Computed properties of Li3Zn5Ag6 (Amm2)

This crystal was derived from Mg4Ag3 (I4/mmm) by replacing Mg by Li, then replacing 62.5% of the Li by Zn in an ordered pattern.

VASP relaxed the cell in r2SCAN, with PBE PAW potentials (Li_sv, Zn, Ag), a 520 eV cutoff, Gaussian smearing of 0.1 eV. A copy was also relaxed with PBEsol (VASP) and the machine-learned potential PET-OMAD-S.

Computing times, on virtual CPUs of a shared Intel Xeon server
Method | k-points | One run
r2SCAN (VASP) | 7×7×7 | 5.7 min on 16 CPUs
PBEsol (VASP) | 7×7×7 | 2.8 min on 6 CPUs
revTPSS (VASP) | 7×7×7 | 13 min on 8 CPUs
PET-OMAD-S | n/a | under 1 s on 1 CPU
One run is the wall time to compute the 14-atom cell from scratch, at fixed geometry with those k-points, plus any analysis of its bands, orbitals and charges, which differs between methods.

Optical values are for the mean permittivity over polarisations, from direct transitions, broadened by 0.1 eV or more, and lack excitons, local fields and phonons. They have a k-mesh of their own (10×10×10), which can leave them a few per cent off. Free electrons have Gaussian fillings of 0.2 eV here, and an assumed damping of 0.1 eV. In tests on known metals, the reflectance of orange or red light was typically 5 points off, but up to 30 in coloured ones such as copper and gold. A good reflector's index mostly follows from the damping, and can be several times off.

Property | r2SCAN | PBEsol | PET-OMAD-S
Formation energy (eV/atom) | −0.123 | −0.143 | −0.149
Volume per atom (Å³) | 15.18 | 14.83 | 14.76
Reflectance at 589 nm (%) | 86.4 | 85.4 | n/a
Refractive index at 589 nm | 0.65 | 0.67 | n/a

It has no band gap in r2SCAN, and the states at the Fermi level are mainly Ag p, Zn p and Ag d.

At 0 K, PET-OMAD-S finds it unstable, with imaginary vibration at the zone centre (down to 32i cm⁻¹). Its r2SCAN energy of mixing from Li4Ag3 and Zn4Ag3 in the I4/mmm structure is −48 meV/atom.

data_Li3Zn5Ag6
_symmetry_space_group_name_H-M 'Amm2'
_symmetry_Int_Tables_number 38
_cell_length_a 4.53
_cell_length_b 4.534
_cell_length_c 20.695
_cell_angle_alpha 90
_cell_angle_beta 90
_cell_angle_gamma 90
loop_
_atom_site_label
_atom_site_fract_x
_atom_site_fract_y
_atom_site_fract_z
Li1 0 0 0.2838
Li2 0.5 0 0.785
Zn1 0.5 0 0.2165
Zn2 0 0 0.7182
Zn3 0 0 0.4263
Zn4 0.5 0 0.9273
Zn5 0.5 0 0.0721
Li3 0 0 0.572
Ag1 0 0 0.0001
Ag2 0.5 0 0.4999
Ag3 0 0 0.1452
Ag4 0.5 0 0.6453
Ag5 0.5 0 0.3538
Ag6 0 0 0.8544